Relaxed structures from a DFT study of Ni on Al's site in AlN (P63mc); neutral

They can include metastable forms, forms that only their symmetry keeps from distorting, and reference structures, such as a clean host or a free molecule. Many lattices were held, and may come from another functional.

A supercell with the defect (35 Al, 36 N and 1 Ni atoms, net moment 3 μB), relaxed in r2SCAN:
72
Lattice="9.3154 0 0 4.6577 8.0673 0 0 0 9.952" pbc="T T T"
Al 3.11 1.8 0.014
Al 6.206 1.8 0.014
Ni 9.315 1.793 0.011
Al 4.658 4.482 0.009
Al 7.755 4.482 0.014
Al 10.876 4.482 0.014
Al 6.207 7.164 0.014
Al 9.315 7.171 0.008
Al 12.424 7.164 0.014
N 3.105 1.792 1.909
N 6.206 1.792 1.909
N 4.655 4.48 1.908
N 7.758 4.481 1.909
N 10.868 4.481 1.909
N 6.208 7.166 1.909
N 9.313 7.169 1.907
N 12.418 7.166 1.91
N 9.313 1.791 1.962
Al 1.56 0.891 2.497
Al 4.657 0.895 2.498
Al 7.754 0.891 2.497
Al 3.105 3.586 2.499
Al 6.21 3.586 2.499
Al 9.315 3.595 2.497
Al 4.657 6.274 2.499
Al 7.763 6.275 2.498
Al 10.867 6.275 2.498
N 1.559 0.896 4.396
N 4.66 0.898 4.395
N 7.762 0.896 4.396
N 3.108 3.588 4.396
N 6.212 3.588 4.396
N 9.318 3.592 4.396
N 4.66 6.276 4.396
N 7.766 6.277 4.395
N 10.87 6.277 4.395
Al 3.107 1.794 4.984
Al 6.209 1.794 4.984
Al 9.316 1.793 4.973
Al 4.658 4.482 4.986
Al 7.762 4.483 4.984
Al 10.869 4.483 4.984
Al 6.211 7.169 4.984
Al 9.316 7.171 4.987
Al 12.42 7.169 4.984
N 3.104 1.792 6.88
N 6.206 1.792 6.88
N 9.313 1.791 6.874
N 4.655 4.48 6.884
N 7.758 4.48 6.88
N 10.868 4.48 6.88
N 6.207 7.167 6.881
N 9.313 7.169 6.886
N 12.419 7.167 6.88
Al 1.55 0.897 7.462
Al 4.657 0.897 7.474
Al 7.765 0.897 7.462
Al 3.105 3.585 7.472
Al 6.21 3.585 7.472
Al 9.315 3.583 7.462
Al 4.657 6.275 7.472
Al 7.762 6.274 7.474
Al 10.868 6.274 7.474
N 1.595 0.876 9.354
N 4.66 0.9 9.372
N 7.725 0.875 9.354
N 3.11 3.589 9.371
N 6.21 3.589 9.371
N 9.318 3.634 9.354
N 4.66 6.274 9.372
N 7.764 6.276 9.373
N 10.872 6.276 9.373

A supercell with the defect (95 Al, 96 N and 1 Ni atoms, net moment 3 μB), relaxed in r2SCAN:
192
Lattice="12.4205 0 0 6.2102 10.7565 0 0 0 14.928" pbc="T T T"
Al 3.111 1.8 0.015
Al 6.21 1.794 0.009
Al 9.309 1.8 0.015
Ni 12.42 1.792 0.01
Al 4.66 4.483 0.009
Al 7.761 4.483 0.009
Al 10.86 4.484 0.014
Al 13.982 4.483 0.014
Al 6.21 7.169 0.009
Al 9.315 7.171 0.009
Al 12.42 7.17 0.008
Al 15.527 7.17 0.009
Al 7.761 9.852 0.014
Al 10.867 9.86 0.008
Al 13.974 9.86 0.008
Al 17.081 9.851 0.015
N 3.108 1.793 1.91
N 6.21 1.793 1.908
N 9.312 1.793 1.91
N 4.657 4.482 1.908
N 7.762 4.482 1.908
N 10.865 4.484 1.91
N 13.975 4.484 1.91
N 6.21 7.17 1.908
N 9.314 7.17 1.908
N 12.42 7.17 1.908
N 15.526 7.17 1.908
N 7.763 9.857 1.91
N 10.867 9.86 1.907
N 13.973 9.86 1.908
N 17.077 9.856 1.91
N 12.42 1.792 1.962
Al 1.561 0.891 2.497
Al 4.659 0.896 2.498
Al 7.761 0.896 2.498
Al 10.859 0.891 2.498
Al 3.106 3.586 2.5
Al 6.21 3.586 2.497
Al 9.315 3.586 2.5
Al 12.42 3.595 2.497
Al 4.658 6.275 2.497
Al 7.763 6.275 2.497
Al 10.867 6.276 2.498
Al 13.974 6.276 2.498
Al 6.21 8.963 2.5
Al 9.317 8.962 2.497
Al 12.42 8.964 2.496
Al 15.524 8.962 2.498
N 1.556 0.895 4.398
N 4.659 0.897 4.396
N 7.762 0.897 4.396
N 10.865 0.895 4.398
N 3.106 3.586 4.398
N 6.211 3.586 4.396
N 9.315 3.586 4.397
N 12.421 3.59 4.398
N 4.658 6.275 4.396
N 7.763 6.275 4.396
N 10.868 6.276 4.396
N 13.974 6.276 4.396
N 6.211 8.964 4.397
N 9.316 8.964 4.396
N 12.421 8.964 4.395
N 15.525 8.964 4.396
Al 3.106 1.793 4.986
Al 6.21 1.793 4.985
Al 9.314 1.793 4.986
Al 12.42 1.793 4.979
Al 4.658 4.482 4.986
Al 7.762 4.482 4.985
Al 10.867 4.483 4.986
Al 13.974 4.483 4.986
Al 6.21 7.17 4.985
Al 9.315 7.171 4.985
Al 12.42 7.171 4.985
Al 15.526 7.171 4.985
Al 7.763 9.859 4.986
Al 10.868 9.86 4.985
Al 13.973 9.86 4.985
Al 17.077 9.859 4.986
N 3.105 1.792 6.884
N 6.21 1.793 6.884
N 9.314 1.792 6.884
N 12.42 1.792 6.88
N 4.658 4.482 6.884
N 7.762 4.482 6.884
N 10.867 4.482 6.884
N 13.973 4.482 6.884
N 6.21 7.17 6.883
N 9.315 7.17 6.884
N 12.42 7.171 6.883
N 15.525 7.17 6.884
N 7.763 9.859 6.884
N 10.868 9.859 6.883
N 13.972 9.859 6.883
N 17.077 9.859 6.884
Al 1.553 0.896 7.47
Al 4.658 0.896 7.473
Al 7.762 0.896 7.473
Al 10.868 0.896 7.47
Al 3.106 3.586 7.472
Al 6.21 3.586 7.473
Al 9.315 3.586 7.472
Al 12.42 3.585 7.47
Al 4.658 6.275 7.473
Al 7.763 6.275 7.473
Al 10.868 6.275 7.473
Al 13.973 6.275 7.473
Al 6.21 8.963 7.472
Al 9.316 8.963 7.473
Al 12.42 8.964 7.473
Al 15.525 8.963 7.473
N 1.554 0.897 9.368
N 4.659 0.896 9.371
N 7.763 0.896 9.371
N 10.868 0.897 9.368
N 3.106 3.586 9.369
N 6.211 3.586 9.372
N 9.315 3.586 9.369
N 12.421 3.587 9.368
N 4.658 6.275 9.371
N 7.763 6.275 9.372
N 10.868 6.276 9.371
N 13.973 6.276 9.371
N 6.211 8.963 9.369
N 9.317 8.964 9.371
N 12.421 8.964 9.372
N 15.525 8.964 9.371
Al 3.106 1.793 9.957
Al 6.21 1.793 9.961
Al 9.315 1.793 9.957
Al 12.42 1.793 9.954
Al 4.658 4.482 9.961
Al 7.763 4.482 9.961
Al 10.867 4.482 9.957
Al 13.974 4.482 9.957
Al 6.21 7.171 9.96
Al 9.315 7.171 9.961
Al 12.42 7.171 9.961
Al 15.525 7.171 9.961
Al 7.763 9.859 9.957
Al 10.868 9.86 9.961
Al 13.973 9.86 9.961
Al 17.078 9.859 9.957
N 3.106 1.794 11.855
N 6.21 1.792 11.859
N 9.314 1.794 11.855
N 12.42 1.792 11.852
N 4.658 4.482 11.859
N 7.762 4.482 11.859
N 10.866 4.481 11.855
N 13.974 4.481 11.855
N 6.21 7.17 11.859
N 9.315 7.171 11.86
N 12.42 7.17 11.86
N 15.525 7.17 11.859
N 7.762 9.858 11.855
N 10.867 9.86 11.86
N 13.973 9.86 11.86
N 17.078 9.858 11.855
Al 1.551 0.898 12.439
Al 4.657 0.897 12.448
Al 7.764 0.897 12.448
Al 10.87 0.897 12.438
Al 3.105 3.586 12.447
Al 6.21 3.586 12.448
Al 9.316 3.586 12.447
Al 12.421 3.583 12.439
Al 4.658 6.275 12.448
Al 7.763 6.275 12.448
Al 10.868 6.273 12.449
Al 13.973 6.273 12.448
Al 6.21 8.964 12.447
Al 9.314 8.964 12.449
Al 12.42 8.964 12.449
Al 15.527 8.964 12.448
N 1.594 0.873 14.331
N 4.66 0.898 14.348
N 7.761 0.898 14.348
N 10.827 0.873 14.33
N 3.109 3.588 14.347
N 6.211 3.587 14.347
N 9.313 3.588 14.347
N 12.421 3.633 14.331
N 4.659 6.275 14.348
N 7.763 6.275 14.348
N 10.866 6.276 14.348
N 13.975 6.276 14.348
N 6.211 8.961 14.347
N 9.316 8.961 14.348
N 12.421 8.964 14.348
N 15.526 8.962 14.348

A supercell with the defect (35 Al, 36 N and 1 Ni atoms, net moment 3 μB), relaxed in HSE06 with r2SCAN's correction to the forces for the k-mesh:
72
Lattice="9.3133 0 0 4.6567 8.0656 0 0 0 9.9491" pbc="T T T"
Al 3.109 1.798 0.013
Al 6.205 1.798 0.013
Ni 9.314 1.793 0.007
Al 4.657 4.481 0.009
Al 7.754 4.482 0.013
Al 10.873 4.482 0.013
Al 6.206 7.163 0.013
Al 9.314 7.17 0.008
Al 12.421 7.163 0.013
N 3.104 1.791 1.909
N 6.204 1.791 1.909
N 4.654 4.479 1.907
N 7.757 4.48 1.909
N 10.865 4.48 1.909
N 6.206 7.165 1.909
N 9.311 7.167 1.907
N 12.415 7.165 1.909
N 9.311 1.79 1.952
Al 1.559 0.892 2.496
Al 4.656 0.895 2.497
Al 7.754 0.892 2.496
Al 3.105 3.585 2.498
Al 6.208 3.585 2.498
Al 9.313 3.593 2.496
Al 4.656 6.272 2.498
Al 7.762 6.274 2.497
Al 10.865 6.273 2.497
N 1.558 0.897 4.395
N 4.659 0.898 4.394
N 7.761 0.897 4.395
N 3.107 3.587 4.395
N 6.211 3.587 4.395
N 9.316 3.59 4.395
N 4.659 6.275 4.395
N 7.764 6.276 4.394
N 10.867 6.276 4.394
Al 3.106 1.793 4.982
Al 6.208 1.793 4.982
Al 9.314 1.793 4.974
Al 4.657 4.481 4.985
Al 7.76 4.482 4.982
Al 10.867 4.482 4.982
Al 6.209 7.168 4.982
Al 9.314 7.17 4.985
Al 12.418 7.168 4.982
N 3.103 1.791 6.879
N 6.205 1.791 6.879
N 9.311 1.79 6.873
N 4.654 4.479 6.882
N 7.757 4.479 6.879
N 10.865 4.479 6.879
N 6.206 7.165 6.879
N 9.311 7.167 6.884
N 12.416 7.165 6.879
Al 1.551 0.896 7.46
Al 4.657 0.897 7.471
Al 7.762 0.897 7.46
Al 3.104 3.584 7.47
Al 6.209 3.584 7.47
Al 9.313 3.583 7.46
Al 4.656 6.273 7.47
Al 7.76 6.273 7.471
Al 10.866 6.273 7.471
N 1.589 0.878 9.354
N 4.659 0.9 9.37
N 7.73 0.879 9.354
N 3.109 3.588 9.369
N 6.209 3.588 9.369
N 9.315 3.627 9.354
N 4.659 6.273 9.369
N 7.763 6.275 9.37
N 10.869 6.275 9.37

A supercell with the defect (35 Al, 36 N and 1 Ni atoms, net moment 3 μB), relaxed in PBEsol with r2SCAN's correction to the forces for the k-mesh:
72
Lattice="9.3391 0 0 4.6695 8.0879 0 0 0 9.9644" pbc="T T T"
Al 3.115 1.806 0.014
Al 6.224 1.806 0.014
Ni 9.339 1.798 0.013
Al 4.67 4.494 0.009
Al 7.775 4.492 0.014
Al 10.904 4.491 0.014
Al 6.221 7.184 0.014
Al 9.339 7.189 0.008
Al 12.458 7.184 0.014
N 3.113 1.796 1.913
N 6.22 1.796 1.913
N 4.667 4.491 1.912
N 7.777 4.493 1.913
N 10.896 4.493 1.913
N 6.224 7.184 1.913
N 9.336 7.187 1.911
N 12.449 7.183 1.913
N 9.336 1.795 1.958
Al 1.564 0.894 2.495
Al 4.669 0.897 2.5
Al 7.774 0.894 2.495
Al 3.113 3.595 2.502
Al 6.225 3.595 2.502
Al 9.339 3.603 2.495
Al 4.669 6.29 2.502
Al 7.783 6.291 2.5
Al 10.894 6.291 2.5
N 1.563 0.899 4.4
N 4.672 0.9 4.402
N 7.782 0.899 4.4
N 3.116 3.598 4.403
N 6.228 3.597 4.403
N 9.342 3.601 4.4
N 4.672 6.292 4.403
N 7.786 6.293 4.402
N 10.898 6.293 4.402
Al 3.114 1.798 4.989
Al 6.225 1.798 4.989
Al 9.339 1.797 4.974
Al 4.67 4.494 4.992
Al 7.782 4.494 4.989
Al 10.897 4.494 4.989
Al 6.227 7.188 4.989
Al 9.339 7.189 4.993
Al 12.452 7.188 4.989
N 3.111 1.796 6.891
N 6.222 1.796 6.891
N 9.336 1.795 6.876
N 4.667 4.491 6.894
N 7.779 4.491 6.891
N 10.894 4.491 6.891
N 6.223 7.186 6.891
N 9.336 7.187 6.896
N 12.45 7.186 6.891
Al 1.551 0.902 7.471
Al 4.669 0.899 7.483
Al 7.787 0.901 7.472
Al 3.113 3.594 7.48
Al 6.226 3.594 7.48
Al 9.339 3.588 7.471
Al 4.669 6.29 7.48
Al 7.782 6.29 7.483
Al 10.896 6.29 7.483
N 1.591 0.883 9.37
N 4.672 0.903 9.386
N 7.753 0.882 9.37
N 3.119 3.599 9.384
N 6.226 3.599 9.384
N 9.342 3.634 9.369
N 4.672 6.29 9.384
N 7.783 6.292 9.386
N 10.9 6.292 9.386
